Relaxed structures: Pb4SnS2Se3

In Pb4SnS2Se3, every Sn atom was replaced by Mg or Ge. Each began in the structure of Pb4SnS2Se3, and the atoms and the lattice relaxed within its symmetry.

Pb4SnS2Se3 (R-3m), relaxed in HSE06:
{"group": "R-3m", "cell": {"a": 4.284, "c": 52.497}, "sites": [["Pb", "6c", 0, 0, 0.2013], ["Pb", "6c", 0, 0, 0.401], ["S", "6c", 0, 0, 0.0998], ["Se", "3b", 0, 0, 0.5], ["Se", "6c", 0, 0, 0.3006], ["Sn", "3a", 0, 0, 0]]}

Pb4SnS2Se3 (R-3m), relaxed in PBEsol:
{"group": "R-3m", "cell": {"a": 4.236, "c": 51.89}, "sites": [["Pb", "6c", 0, 0, 0.2014], ["Pb", "6c", 0, 0, 0.401], ["S", "6c", 0, 0, 0.0998], ["Se", "3b", 0, 0, 0.5], ["Se", "6c", 0, 0, 0.3006], ["Sn", "3a", 0, 0, 0]]}

Pb4SnS2Se3 (R-3m), relaxed in r2SCAN+rVV10:
{"group": "R-3m", "cell": {"a": 4.264, "c": 52.23}, "sites": [["Pb", "6c", 0, 0, 0.2014], ["Pb", "6c", 0, 0, 0.401], ["S", "6c", 0, 0, 0.0998], ["Se", "3b", 0, 0, 0.5], ["Se", "6c", 0, 0, 0.3006], ["Sn", "3a", 0, 0, 0]]}

Pb4SnS2Se3 (R-3m), relaxed in PBE0:
{"group": "R-3m", "cell": {"a": 4.286, "c": 52.531}, "sites": [["Pb", "6c", 0, 0, 0.2013], ["Pb", "6c", 0, 0, 0.401], ["S", "6c", 0, 0, 0.0998], ["Se", "3b", 0, 0, 0.5], ["Se", "6c", 0, 0, 0.3006], ["Sn", "3a", 0, 0, 0]]}

Pb4MgS2Se3 (R-3m), relaxed in PBEsol:
{"group": "R-3m", "cell": {"a": 4.165, "c": 51.337}, "sites": [["Mg", "3a", 0, 0, 0], ["Pb", "6c", 0, 0, 0.2024], ["Pb", "6c", 0, 0, 0.3981], ["S", "6c", 0, 0, 0.0978], ["Se", "3b", 0, 0, 0.5], ["Se", "6c", 0, 0, 0.3054]]}

Pb4MgS2Se3 (R-3m), relaxed in r2SCAN:
{"group": "R-3m", "cell": {"a": 4.203, "c": 52.032}, "sites": [["Mg", "3a", 0, 0, 0], ["Pb", "6c", 0, 0, 0.2024], ["Pb", "6c", 0, 0, 0.398], ["S", "6c", 0, 0, 0.0977], ["Se", "3b", 0, 0, 0.5], ["Se", "6c", 0, 0, 0.3055]]}

Pb4MgS2Se3 (R-3m), relaxed in PBE0:
{"group": "R-3m", "cell": {"a": 4.201, "c": 51.924}, "sites": [["Mg", "3a", 0, 0, 0], ["Pb", "6c", 0, 0, 0.2024], ["Pb", "6c", 0, 0, 0.3979], ["S", "6c", 0, 0, 0.0977], ["Se", "3b", 0, 0, 0.5], ["Se", "6c", 0, 0, 0.3055]]}

Pb4GeS2Se3 (R-3m), relaxed in PBEsol:
{"group": "R-3m", "cell": {"a": 4.174, "c": 51.442}, "sites": [["Ge", "3a", 0, 0, 0], ["Pb", "6c", 0, 0, 0.2023], ["Pb", "6c", 0, 0, 0.3983], ["S", "6c", 0, 0, 0.098], ["Se", "3b", 0, 0, 0.5], ["Se", "6c", 0, 0, 0.3043]]}

Pb4GeS2Se3 (R-3m), relaxed in r2SCAN:
{"group": "R-3m", "cell": {"a": 4.227, "c": 52.044}, "sites": [["Ge", "3a", 0, 0, 0], ["Pb", "6c", 0, 0, 0.2022], ["Pb", "6c", 0, 0, 0.3983], ["S", "6c", 0, 0, 0.0981], ["Se", "3b", 0, 0, 0.5], ["Se", "6c", 0, 0, 0.3041]]}

Pb4GeS2Se3 (R-3m), relaxed in r2SCAN+rVV10:
{"group": "R-3m", "cell": {"a": 4.202, "c": 51.771}, "sites": [["Ge", "3a", 0, 0, 0], ["Pb", "6c", 0, 0, 0.2022], ["Pb", "6c", 0, 0, 0.3983], ["S", "6c", 0, 0, 0.0981], ["Se", "3b", 0, 0, 0.5], ["Se", "6c", 0, 0, 0.3041]]}

Pb4GeS2Se3 (R-3m), relaxed in PBE0:
{"group": "R-3m", "cell": {"a": 4.224, "c": 52.007}, "sites": [["Ge", "3a", 0, 0, 0], ["Pb", "6c", 0, 0, 0.2022], ["Pb", "6c", 0, 0, 0.3984], ["S", "6c", 0, 0, 0.0981], ["Se", "3b", 0, 0, 0.5], ["Se", "6c", 0, 0, 0.3041]]}

Pb4GeS2Se3 (R-3m), held on the lattice of Pb4SnS2Se3, relaxed in HSE06:
{"group": "R-3m", "cell": {"a": 4.285, "c": 52.486}, "sites": [["Ge", "3a", 0, 0, 0], ["Pb", "6c", 0, 0, 0.2021], ["Pb", "6c", 0, 0, 0.3984], ["S", "6c", 0, 0, 0.0982], ["Se", "3b", 0, 0, 0.5], ["Se", "6c", 0, 0, 0.304]]}

Pb4GeS2Se3 (R-3m), held on the lattice of Pb4SnS2Se3, relaxed in PBEsol:
{"group": "R-3m", "cell": {"a": 4.236, "c": 51.89}, "sites": [["Ge", "3a", 0, 0, 0], ["Pb", "6c", 0, 0, 0.2023], ["Pb", "6c", 0, 0, 0.3984], ["S", "6c", 0, 0, 0.0981], ["Se", "3b", 0, 0, 0.5], ["Se", "6c", 0, 0, 0.3042]]}

Pb4GeS2Se3 (R-3m), held on the lattice of Pb4SnS2Se3, relaxed in r2SCAN:
{"group": "R-3m", "cell": {"a": 4.289, "c": 52.528}, "sites": [["Ge", "3a", 0, 0, 0], ["Pb", "6c", 0, 0, 0.2022], ["Pb", "6c", 0, 0, 0.3984], ["S", "6c", 0, 0, 0.0982], ["Se", "3b", 0, 0, 0.5], ["Se", "6c", 0, 0, 0.304]]}

Pb4GeS2Se3 (R-3m), held on the lattice of Pb4SnS2Se3, relaxed in PBE0:
{"group": "R-3m", "cell": {"a": 4.286, "c": 52.532}, "sites": [["Ge", "3a", 0, 0, 0], ["Pb", "6c", 0, 0, 0.2021], ["Pb", "6c", 0, 0, 0.3985], ["S", "6c", 0, 0, 0.0982], ["Se", "3b", 0, 0, 0.5], ["Se", "6c", 0, 0, 0.304]]}
